Relaxed structures: AlB4N5

Biaxial strain was applied to AlB4N5 in the (10-10) plane. Positive strain is tensile. Indices refer to the conventional cell of the ordered crystal (R3m). On the cubic axes of the simpler crystal in which B and Al aren't told apart, (10-10) is of the type {211}. The atoms and the rest of the lattice relaxed, so that the only stress is the imposed one.

AlB4N5 (R3m), -2% biaxial strain in the (10-10) plane, relaxed in PBEsol (VASP):
{"group": "Cm", "cell": {"a": 4.652, "b": 2.612, "c": 10.867, "beta": 98.61}, "sites": [["Al", "2a", 0.1013, 0.5, 0.8003], ["B", "2a", 0.0027, 0, 0.0149], ["B", "2a", 0.195, 0, 0.5816], ["B", "2a", 0.2979, 0.5, 0.3927], ["B", "2a", 0.4004, 0, 0.204], ["N", "2a", 0.0449, 0.5, 0.6281], ["N", "2a", 0.148, 0, 0.4398], ["N", "2a", 0.2505, 0.5, 0.2511], ["N", "2a", 0.353, 0, 0.0625], ["N", "2a", 0.4563, 0.5, 0.8751]]}

AlB4N5 (R3m), -1% biaxial strain in the (10-10) plane, relaxed in PBEsol (VASP):
{"group": "Cm", "cell": {"a": 4.634, "b": 2.639, "c": 10.969, "beta": 98.29}, "sites": [["Al", "2a", 0.1008, 0.5, 0.8005], ["B", "2a", 0.0038, 0, 0.0148], ["B", "2a", 0.1943, 0, 0.5813], ["B", "2a", 0.2976, 0.5, 0.3924], ["B", "2a", 0.4008, 0, 0.2038], ["N", "2a", 0.0438, 0.5, 0.6281], ["N", "2a", 0.1473, 0, 0.4398], ["N", "2a", 0.2505, 0.5, 0.2512], ["N", "2a", 0.3536, 0, 0.0627], ["N", "2a", 0.4574, 0.5, 0.8754]]}

AlB4N5 (R3m), +1% biaxial strain in the (10-10) plane, relaxed in PBEsol (VASP):
{"group": "Cm", "cell": {"a": 4.6, "b": 2.692, "c": 11.175, "beta": 97.73}, "sites": [["Al", "2a", 0.4009, 0, 0.199], ["B", "2a", 0.0983, 0.5, 0.7965], ["B", "2a", 0.2026, 0, 0.608], ["B", "2a", 0.3066, 0.5, 0.4192], ["B", "2a", 0.4941, 0.5, 0.9853], ["N", "2a", 0.0409, 0, 0.1241], ["N", "2a", 0.1453, 0.5, 0.9371], ["N", "2a", 0.2496, 0, 0.7487], ["N", "2a", 0.3539, 0.5, 0.5602], ["N", "2a", 0.458, 0, 0.3719]]}

AlB4N5 (R3m), +2% biaxial strain in the (10-10) plane, relaxed in PBEsol (VASP):
{"group": "Cm", "cell": {"a": 4.585, "b": 2.719, "c": 11.278, "beta": 97.45}, "sites": [["Al", "2a", 0.4011, 0, 0.1986], ["B", "2a", 0.0978, 0.5, 0.7966], ["B", "2a", 0.2029, 0, 0.6082], ["B", "2a", 0.3075, 0.5, 0.4194], ["B", "2a", 0.4927, 0.5, 0.9854], ["N", "2a", 0.0395, 0, 0.1239], ["N", "2a", 0.1445, 0.5, 0.937], ["N", "2a", 0.2497, 0, 0.7486], ["N", "2a", 0.3548, 0.5, 0.5602], ["N", "2a", 0.4596, 0, 0.372]]}

AlB4N5 (R3m), +2% biaxial strain in the (10-10) plane, other dimensions held, relaxed in PBEsol (VASP):
{"group": "Cm", "cell": {"a": 4.617, "b": 2.719, "c": 11.288, "beta": 97.84}, "sites": [["Al", "2a", 0.0979, 0.5, 0.8015], ["B", "2a", 0.006, 0, 0.0146], ["B", "2a", 0.1941, 0, 0.5806], ["B", "2a", 0.2978, 0.5, 0.3918], ["B", "2a", 0.4019, 0, 0.2034], ["N", "2a", 0.0423, 0.5, 0.6281], ["N", "2a", 0.1462, 0, 0.4398], ["N", "2a", 0.2503, 0.5, 0.2514], ["N", "2a", 0.3545, 0, 0.063], ["N", "2a", 0.4591, 0.5, 0.8759]]}
